Relaxed structures: ScAlO3

The crystal structure of ScAlO3 was changed from I4/mcm to Imma or Pm-3m. The composition was held, and the atoms and the lattice relaxed within each structure's symmetry.

ScAlO3 (Pm-3m), unstable to distortion according to a learned potential, relaxed in PBEsol (Quantum ESPRESSO):
{"group": "Pm-3m", "cell": {"a": 3.613}, "sites": [["Al", "1a", 0, 0, 0], ["O", "3d", 0, 0, 0.5], ["Sc", "1b", 0.5, 0.5, 0.5]]}
